Crystal record: Cs4SnPb3I12 (Pm)

This crystal was derived from CsPbI3 (Pnma) by replacing 25% of the Pb by Sn in an ordered pattern.

Method
We optimised the atoms and lattice with plane-wave PBE in GPAW, keeping the symmetry. We then ran the hybrid PBE0 (VASP) on the result.

Computing times, on virtual CPUs of a shared server
Method | k-points | One run
PBE (GPAW) | 2×4×1 | 3.7 min on 6 CPUs
PBE0 (VASP) | 1×3×1 | not given
One run is the wall time to compute the 20-atom cell from scratch, at fixed geometry with those k-points, plus any analysis of its bands, orbitals and charges, which differs between methods.

The PBE0 k-mesh misses a band edge, which was reached by a step of 0.17 eV along the PBE bands. Spin-orbit coupling is left out of the properties listed below, though the crystal holds I and Pb. The formation energy's elemental references include the I2 molecule.

Structure
The crystal is monoclinic (Pm). Its primitive cell in extended XYZ format, in Å:
20
Lattice="10.8953 0 0.0142 0 4.8719 0 0.0238 0 18.1565" pbc="T T T"
I 3.662 3.654 18.16
I 7.272 1.218 18.107
I 9.112 3.654 9.049
I 1.786 1.218 9.131
I 0.282 1.218 1.976
I 10.711 3.654 16.196
I 5.725 1.218 7.113
I 5.176 3.654 11.081
I 3.172 1.218 14.35
I 7.715 3.654 3.865
I 8.641 1.218 12.964
I 2.28 3.654 5.214
Cs 0.814 3.654 12.235
Cs 10.09 1.218 5.928
Cs 6.279 3.654 15.03
Cs 4.641 1.218 3.124
Sn 1.81 1.218 17.074
Pb 9.144 3.654 1.085
Pb 7.228 1.218 10.177
Pb 3.675 3.654 8.004

Stability
At 0 K, the machine-learned potential PET-OMat-S finds a vibration that is very soft or unstable.

Properties
Method | Band gap (eV) | Formation energy (eV/atom) | Volume per atom (Å³)
PBE | 2.21 | −1.160 | 48.19
PBE0 | 3.59 | n/a | n/a

In PBE the gap is indirect; the valence edge is mainly I p and Sn s.

Experiment
The measured band gap is 1.44 eV (Kuan et al., 2021; one of 2 reports; on samples of about this composition whose sites are disordered), while PBE0 gives 3.59 eV.